Relaxed structures: GeSi7

One point defect at a time was put into GeSi7: Si vacancy (site 2 of 4); Si vacancy (site 4 of 4); Ge interstitial. The perfect cell has 32 atoms. Its lattice was held, and the atoms relaxed.

A neutral Si vacancy (site 2 of 4) in GeSi7 (P2/c), 32-atom cell, relaxed in r2SCAN:
31
Lattice="3.8687 0 7.7326 -7.7324 5.4664 -0.0025 -7.7324 -5.4664 -0.0025" pbc="T T T"
Si -10.612 0.7 0.034
Si -6.757 0.658 0.014
Si -12.674 -0.444 0.192
Si -6.539 -3.701 1.822
Ge -8.581 3.577 1.83
Ge -8.557 -2.213 1.87
Si -4.798 -2.09 1.929
Si -2.89 2.018 1.91
Si -10.544 2.13 1.902
Si -6.715 2.054 1.913
Si -4.806 3.429 1.931
Si -8.67 -0.706 3.845
Si -10.619 0.652 3.787
Si -4.842 -0.699 3.857
Si -0.98 -0.71 3.924
Si -6.763 0.695 3.859
Si -2.902 0.663 3.852
Si 0.956 0.683 3.923
Si -4.84 4.773 3.857
Si -6.877 -3.304 5.824
Si -4.891 -2.055 5.795
Si -6.794 2.046 5.816
Ge -2.92 2.082 5.811
Si -4.877 3.459 5.796
Ge -3.1 -3.682 5.923
Si -1.073 -2.182 5.855
Si -8.789 -1.86 5.901
Si 3 -0.424 7.529
Si -4.82 -0.706 7.726
Si -0.975 -0.737 7.72
Si 0.931 0.702 7.683

A neutral Si vacancy (site 2 of 4) in GeSi7 (P2/c), 32-atom cell, relaxed in PBEsol:
31
Lattice="3.8607 0 7.7266 -7.7203 5.4542 -0.0005 -7.7203 -5.4542 -0.0005" pbc="T T T"
Si -8.677 -0.713 0
Si -10.604 0.695 0.049
Si -6.746 0.654 0.015
Si -12.719 -0.373 0.221
Si -6.505 -3.781 1.753
Ge -8.551 3.595 1.818
Ge -8.512 -2.24 1.863
Si -4.805 -2.109 1.922
Si -2.886 2.02 1.896
Si -10.514 2.141 1.904
Si -6.699 2.05 1.915
Si -4.8 3.437 1.921
Si -8.652 -0.714 3.84
Si -10.597 0.651 3.783
Si -2.905 0.66 3.839
Si -4.839 -0.713 3.852
Si -0.982 -0.714 3.929
Si -6.749 0.695 3.867
Si 0.947 0.689 3.916
Si -4.836 4.767 3.86
Si -6.886 -3.277 5.821
Si -4.879 -2.064 5.796
Si -6.784 2.047 5.827
Ge -2.921 2.081 5.807
Si -4.87 3.469 5.812
Si -1.093 -2.197 5.857
Si -8.795 -1.822 5.921
Ge -3.108 -3.732 5.965
Si 3.052 -0.358 7.516
Si -0.974 -0.746 7.713
Si 0.932 0.697 7.664

A neutral Si vacancy (site 4 of 4) in GeSi7 (P2/c), 32-atom cell, relaxed in r2SCAN:
{"group": "C2", "cell": {"a": 15.465, "b": 10.933, "c": 8.646, "beta": 116.6}, "sites": [["Ge", "2a", 0, 0.4361, 0], ["Ge", "2a", 0, 0.9374, 0], ["Ge", "4c", 0.231, 0.8147, 0.491], ["Si", "2b", 0, 0.3144, 0.5], ["Si", "4c", 0.0535, 0.6809, 0.7104], ["Si", "4c", 0.0615, 0.0678, 0.2535], ["Si", "4c", 0.0634, 0.5613, 0.2548], ["Si", "4c", 0.0643, 0.194, 0.7558], ["Si", "4c", 0.0972, 0.9457, 0.4995], ["Si", "4c", 0.1193, 0.8075, 0.9735], ["Si", "4c", 0.1296, 0.3123, 0.0096], ["Si", "4c", 0.1317, 0.4342, 0.5007], ["Si", "4c", 0.182, 0.6863, 0.2359], ["Si", "4c", 0.1851, 0.0668, 0.7486], ["Si", "4c", 0.1873, 0.5566, 0.7494], ["Si", "4c", 0.1923, 0.1846, 0.2573], ["Si", "4c", 0.2468, 0.9366, 0.9924]]}

A neutral Si vacancy (site 4 of 4) in GeSi7 (P2/c), 32-atom cell, relaxed in PBEsol:
{"group": "C2", "cell": {"a": 15.441, "b": 10.908, "c": 8.637, "beta": 116.55}, "sites": [["Ge", "2a", 0, 0.4372, 0], ["Ge", "2a", 0, 0.937, 0], ["Ge", "4c", 0.2286, 0.8153, 0.4889], ["Si", "2b", 0, 0.3147, 0.5], ["Si", "4c", 0.0505, 0.6842, 0.698], ["Si", "4c", 0.0617, 0.0668, 0.2554], ["Si", "4c", 0.0629, 0.5626, 0.2559], ["Si", "4c", 0.0643, 0.1944, 0.7566], ["Si", "4c", 0.0927, 0.9425, 0.4992], ["Si", "4c", 0.1185, 0.8071, 0.969], ["Si", "4c", 0.1301, 0.312, 0.0121], ["Si", "4c", 0.1324, 0.4337, 0.5004], ["Si", "4c", 0.1816, 0.6863, 0.2335], ["Si", "4c", 0.1843, 0.0663, 0.7466], ["Si", "4c", 0.1861, 0.5569, 0.7485], ["Si", "4c", 0.1931, 0.1837, 0.2601], ["Si", "4c", 0.2469, 0.9371, 0.9916]]}

A neutral Ge interstitial in GeSi7 (P2/c), 32-atom cell, relaxed in r2SCAN:
33
Lattice="3.8687 0 7.7326 -7.7324 5.4664 -0.0025 -7.7324 -5.4664 -0.0025" pbc="T T T"
Si -12.605 -0.664 -0.001
Si -2.997 0.767 -0.001
Si -6.768 0.543 0.094
Si -6.774 -3.437 1.894
Si -4.851 -2.102 1.919
Ge -8.717 -2.045 1.888
Si -10.672 2.015 1.926
Si -6.753 2.018 1.92
Si -2.965 2.088 1.91
Ge -8.716 3.364 1.851
Si -4.869 3.429 1.924
Si -2.947 0.558 3.659
Si -12.601 -0.658 3.815
Si -4.888 -0.723 3.822
Si -0.969 -0.732 3.774
Si -8.725 -0.642 3.823
Si -10.663 0.67 3.835
Si 0.935 0.683 3.814
Si -6.777 0.681 3.868
Ge -1.806 1.175 5.632
Si -6.756 -3.43 5.748
Si -0.949 -2.043 5.748
Ge -2.903 -3.408 5.783
Si -4.85 -2.037 5.758
Si -8.574 -1.945 5.75
Si -6.793 2.039 5.785
Si -5.018 3.551 5.773
Ge -3.03 2.951 6.929
Si -2.955 -4.798 7.723
Si -4.896 -0.666 7.662
Si -0.942 -0.744 7.717
Si 2.764 -0.579 7.712
Si -6.802 0.71 7.72

A neutral Ge interstitial in GeSi7 (P2/c), 32-atom cell, relaxed in PBEsol:
33
Lattice="3.8607 0 7.7266 -7.7203 5.4542 -0.0005 -7.7203 -5.4542 -0.0005" pbc="T T T"
Si -12.578 -0.658 -0.001
Si -3.008 0.775 0.001
Si -6.765 0.533 0.1
Ge -8.701 3.355 1.829
Si -6.765 -3.438 1.892
Si -4.848 -2.099 1.921
Ge -8.704 -2.043 1.884
Si -10.659 2.011 1.931
Si -6.739 2.006 1.928
Si -2.964 2.086 1.917
Si -4.866 3.425 1.918
Si -2.952 0.568 3.673
Si -12.586 -0.655 3.811
Si -4.884 -0.723 3.82
Si -0.974 -0.731 3.756
Si -8.716 -0.638 3.815
Si -10.652 0.671 3.837
Si 0.925 0.681 3.814
Si -6.771 0.677 3.873
Ge -1.759 1.147 5.65
Si -6.743 -3.42 5.745
Si -0.945 -2.028 5.735
Si -8.564 -1.935 5.741
Ge -2.894 -3.399 5.784
Si -4.843 -2.031 5.754
Si -6.783 2.039 5.781
Si -4.994 3.529 5.759
Ge -3.011 2.96 6.974
Si -2.956 -4.799 7.715
Si -4.9 -0.665 7.656
Si -0.942 -0.749 7.713
Si 2.743 -0.573 7.688
Si -6.795 0.718 7.716
